Relaxed structures: PtNiS4

In PtNiS4, every S atom was replaced by O, Se or Te. Each began in the structure of PtNiS4, and the atoms and the lattice relaxed within its symmetry.

PtNiS4 (P2/m), relaxed in r2SCAN+D3(BJ) (our DFT code) (doubtful):
{"group": "P2/m", "cell": {"a": 4.97, "b": 3.454, "c": 5.975, "beta": 90.16}, "sites": [["Ni", "1a", 0, 0, 0], ["Pt", "1f", 0, 0.5, 0.5], ["S", "2m", 0.2474, 0, 0.6783], ["S", "2n", 0.233, 0.5, 0.1547]]}

PtNiS4 (P2/m), relaxed in rVV10 (our DFT code):
{"group": "P2/m", "cell": {"a": 4.921, "b": 3.529, "c": 6.107, "beta": 90.22}, "sites": [["Ni", "1a", 0, 0, 0], ["Pt", "1f", 0, 0.5, 0.5], ["S", "2m", 0.2539, 0, 0.6774], ["S", "2n", 0.2376, 0.5, 0.1553]]}

PtNiS4 (P2/m), relaxed in vdW-DF-cx (VASP) (doubtful: it relaxed to a cell whose proportions differ from the given one's by over 8%):
{"group": "P2/m", "cell": {"a": 4.598, "b": 3.48, "c": 6.025, "beta": 90.04}, "sites": [["Ni", "1a", 0, 0, 0], ["Pt", "1f", 0, 0.5, 0.5], ["S", "2m", 0.2681, 0, 0.6758], ["S", "2n", 0.247, 0.5, 0.1545]]}

PtNiS4 (P2/m), relaxed in HSE06+D3(BJ) (our DFT code):
{"group": "P2/m", "cell": {"a": 4.666, "b": 3.431, "c": 5.93, "beta": 90.2}, "sites": [["Ni", "1a", 0, 0, 0], ["Pt", "1f", 0, 0.5, 0.5], ["S", "2m", 0.2607, 0, 0.678], ["S", "2n", 0.2439, 0.5, 0.1548]]}

PtNiS4 (P2/m), relaxed in vdW-DF-C09 (SIESTA) (doubtful: it relaxed to a cell whose proportions differ from the given one's by over 8%):
{"group": "P2/m", "cell": {"a": 4.554, "b": 3.481, "c": 6.028, "beta": 90.02}, "sites": [["Ni", "1a", 0, 0, 0], ["Pt", "1f", 0, 0.5, 0.5], ["S", "2m", 0.2747, 0, 0.6765], ["S", "2n", 0.2533, 0.5, 0.1543]]}

PtNiO4 (P2/m), relaxed in r2SCAN+D3(BJ) (our DFT code):
{"group": "P2/m", "cell": {"a": 4.26, "b": 2.954, "c": 5.113, "beta": 90.52}, "sites": [["Ni", "1a", 0, 0, 0], ["O", "2m", 0.2257, 0, 0.3155], ["O", "2n", 0.2157, 0.5, 0.8505], ["Pt", "1f", 0, 0.5, 0.5]]}

PtNiO4 (P2/m), relaxed in rVV10 (our DFT code):
{"group": "P2/m", "cell": {"a": 4.193, "b": 3.027, "c": 5.227, "beta": 90.25}, "sites": [["Ni", "1a", 0, 0, 0], ["O", "2m", 0.2316, 0, 0.316], ["O", "2n", 0.2218, 0.5, 0.8491], ["Pt", "1f", 0, 0.5, 0.5]]}

PtNiO4 (P2/m), relaxed in vdW-DF-cx (VASP):
{"group": "P2/m", "cell": {"a": 4.253, "b": 2.976, "c": 5.144, "beta": 90.43}, "sites": [["Ni", "1a", 0, 0, 0], ["O", "2m", 0.2279, 0, 0.3163], ["O", "2n", 0.2168, 0.5, 0.85], ["Pt", "1f", 0, 0.5, 0.5]]}

PtNiO4 (P2/m), relaxed in HSE06+D3(BJ) (our DFT code):
{"group": "P2/m", "cell": {"a": 4.282, "b": 2.925, "c": 5.066, "beta": 90.56}, "sites": [["Ni", "1a", 0, 0, 0], ["O", "2m", 0.2219, 0, 0.3152], ["O", "2n", 0.2124, 0.5, 0.8511], ["Pt", "1f", 0, 0.5, 0.5]]}

PtNiSe4 (P2/m), relaxed in rVV10 (our DFT code):
{"group": "P2/m", "cell": {"a": 5.067, "b": 3.732, "c": 6.47, "beta": 90.07}, "sites": [["Ni", "1a", 0, 0, 0], ["Pt", "1f", 0, 0.5, 0.5], ["Se", "2m", 0.2615, 0, 0.3242], ["Se", "2n", 0.2448, 0.5, 0.8447]]}

PtNiSe4 (P2/m), relaxed in vdW-DF-cx (VASP):
{"group": "P2/m", "cell": {"a": 4.828, "b": 3.67, "c": 6.359, "beta": 90.16}, "sites": [["Ni", "1a", 0, 0, 0], ["Pt", "1f", 0, 0.5, 0.5], ["Se", "2m", 0.2698, 0, 0.3242], ["Se", "2n", 0.2511, 0.5, 0.8455]]}

PtNiSe4 (P2/m), relaxed in HSE06+D3(BJ) (our DFT code):
{"group": "P2/m", "cell": {"a": 4.75, "b": 3.617, "c": 6.27, "beta": 90.03}, "sites": [["Ni", "1a", 0, 0, 0], ["Pt", "1f", 0, 0.5, 0.5], ["Se", "2m", 0.2722, 0, 0.3261], ["Se", "2n", 0.25, 0.5, 0.845]]}

PtNiTe4 (P2/m), relaxed in rVV10 (our DFT code):
{"group": "P2/m", "cell": {"a": 5.4, "b": 4.03, "c": 6.988, "beta": 90.23}, "sites": [["Ni", "1a", 0, 0, 0], ["Pt", "1f", 0, 0.5, 0.5], ["Te", "2m", 0.2594, 0, 0.3257], ["Te", "2n", 0.2456, 0.5, 0.844]]}

PtNiTe4 (P2/m), relaxed in vdW-DF-cx (VASP):
{"group": "P2/m", "cell": {"a": 5.168, "b": 3.95, "c": 6.855, "beta": 90.18}, "sites": [["Ni", "1a", 0, 0, 0], ["Pt", "1f", 0, 0.5, 0.5], ["Te", "2m", 0.2663, 0, 0.3244], ["Te", "2n", 0.2521, 0.5, 0.8439]]}

PtNiTe4 (P2/m), relaxed in HSE06+D3(BJ) (our DFT code):
{"group": "P2/m", "cell": {"a": 5.02, "b": 3.898, "c": 6.766, "beta": 90.14}, "sites": [["Ni", "1a", 0, 0, 0], ["Pt", "1f", 0, 0.5, 0.5], ["Te", "2m", 0.2707, 0, 0.3256], ["Te", "2n", 0.2528, 0.5, 0.8436]]}

PtNiTe4 (P2/m), relaxed in vdW-DF-C09 (SIESTA):
{"group": "P2/m", "cell": {"a": 5.245, "b": 3.952, "c": 6.901, "beta": 90.4}, "sites": [["Ni", "1a", 0, 0, 0], ["Pt", "1f", 0, 0.5, 0.5], ["Te", "2m", 0.2677, 0, 0.3235], ["Te", "2n", 0.2524, 0.5, 0.8441]]}

PtNiSe4 (P2/m), held on the lattice of PtNiS4, relaxed in r2SCAN+D3(BJ) (our DFT code):
{"group": "P2/m", "cell": {"a": 4.975, "b": 3.453, "c": 5.975, "beta": 90.15}, "sites": [["Ni", "1a", 0, 0, 0], ["Pt", "1f", 0, 0.5, 0.5], ["Se", "2m", 0.281, 0, 0.6767], ["Se", "2n", 0.2563, 0.5, 0.1532]]}

PtNiSe4 (P2/m), held on the lattice of PtNiS4, relaxed in rVV10 (our DFT code):
{"group": "P2/m", "cell": {"a": 4.921, "b": 3.529, "c": 6.107, "beta": 90.22}, "sites": [["Ni", "1a", 0, 0, 0], ["Pt", "1f", 0, 0.5, 0.5], ["Se", "2m", 0.2864, 0, 0.6773], ["Se", "2n", 0.2613, 0.5, 0.1531]]}

PtNiSe4 (P2/m), held on the lattice of PtNiS4, relaxed in vdW-DF-cx (VASP) (doubtful: it relaxed to a cell whose proportions differ from the given one's by over 8%):
{"group": "P2/m", "cell": {"a": 4.598, "b": 3.48, "c": 6.025, "beta": 90.05}, "sites": [["Ni", "1a", 0, 0, 0], ["Pt", "1f", 0, 0.5, 0.5], ["Se", "2m", 0.2965, 0, 0.6781], ["Se", "2n", 0.2691, 0.5, 0.1523]]}

PtNiSe4 (P2/m), held on the lattice of PtNiS4, relaxed in HSE06+D3(BJ) (our DFT code):
{"group": "P2/m", "cell": {"a": 4.666, "b": 3.431, "c": 5.93, "beta": 90.19}, "sites": [["Ni", "1a", 0, 0, 0], ["Pt", "1f", 0, 0.5, 0.5], ["Se", "2m", 0.2976, 0, 0.6714], ["Se", "2n", 0.2622, 0.5, 0.1509]]}
